Relaxed structures: MoGeSi

In MoGeSi, every Mo atom was replaced by Ti, Ta or W. Each began in the structure of MoGeSi, and the atoms and the lattice relaxed within its symmetry.

MoGeSi (C2/m), relaxed in r2SCAN:
{"group": "C2/m", "cell": {"a": 8.633, "b": 3.262, "c": 6.527, "beta": 112.15}, "sites": [["Ge", "4i", 0.164, 0.5, 0.3283], ["Mo", "2a", 0, 0, 0], ["Mo", "2c", 0, 0, 0.5], ["Si", "4i", 0.1624, 0.5, 0.8352]]}

MoGeSi (C2/m), relaxed in PBEsol:
{"group": "C2/m", "cell": {"a": 8.625, "b": 3.245, "c": 6.494, "beta": 112.05}, "sites": [["Ge", "4i", 0.1645, 0.5, 0.3287], ["Mo", "2a", 0, 0, 0], ["Mo", "2c", 0, 0, 0.5], ["Si", "4i", 0.1627, 0.5, 0.8352]]}

TiGeSi (C2/m), relaxed in r2SCAN:
{"group": "C2/m", "cell": {"a": 9.217, "b": 3.032, "c": 6.932, "beta": 112.02}, "sites": [["Ge", "4i", 0.1659, 0.5, 0.3282], ["Si", "4i", 0.1673, 0.5, 0.8396], ["Ti", "2a", 0, 0, 0], ["Ti", "2c", 0, 0, 0.5]]}

TiGeSi (C2/m), relaxed in PBEsol:
{"group": "C2/m", "cell": {"a": 9.178, "b": 3.016, "c": 6.894, "beta": 112.02}, "sites": [["Ge", "4i", 0.1654, 0.5, 0.3282], ["Si", "4i", 0.1663, 0.5, 0.8387], ["Ti", "2a", 0, 0, 0], ["Ti", "2c", 0, 0, 0.5]]}

TaGeSi (C2/m), relaxed in r2SCAN:
{"group": "C2/m", "cell": {"a": 8.939, "b": 3.323, "c": 6.656, "beta": 111.84}, "sites": [["Ge", "4i", 0.1662, 0.5, 0.329], ["Si", "4i", 0.1657, 0.5, 0.8382], ["Ta", "2a", 0, 0, 0], ["Ta", "2c", 0, 0, 0.5]]}

TaGeSi (C2/m), relaxed in PBEsol:
{"group": "C2/m", "cell": {"a": 8.928, "b": 3.306, "c": 6.622, "beta": 111.74}, "sites": [["Ge", "4i", 0.1665, 0.5, 0.3293], ["Si", "4i", 0.1658, 0.5, 0.8378], ["Ta", "2a", 0, 0, 0], ["Ta", "2c", 0, 0, 0.5]]}

WGeSi (C2/m), relaxed in r2SCAN:
{"group": "C2/m", "cell": {"a": 8.624, "b": 3.268, "c": 6.541, "beta": 112.22}, "sites": [["Ge", "4i", 0.1648, 0.5, 0.3287], ["Si", "4i", 0.1628, 0.5, 0.8353], ["W", "2a", 0, 0, 0], ["W", "2c", 0, 0, 0.5]]}

TiGeSi (C2/m), held on the lattice of MoGeSi, relaxed in r2SCAN:
{"group": "C2/m", "cell": {"a": 8.634, "b": 3.262, "c": 6.527, "beta": 112.15}, "sites": [["Ge", "4i", 0.1645, 0.5, 0.3261], ["Si", "4i", 0.1692, 0.5, 0.8429], ["Ti", "2a", 0, 0, 0], ["Ti", "2c", 0, 0, 0.5]]}

TiGeSi (C2/m), held on the lattice of MoGeSi, relaxed in PBEsol:
{"group": "C2/m", "cell": {"a": 8.625, "b": 3.245, "c": 6.494, "beta": 112.05}, "sites": [["Ge", "4i", 0.1645, 0.5, 0.3267], ["Si", "4i", 0.1684, 0.5, 0.8415], ["Ti", "2a", 0, 0, 0], ["Ti", "2c", 0, 0, 0.5]]}
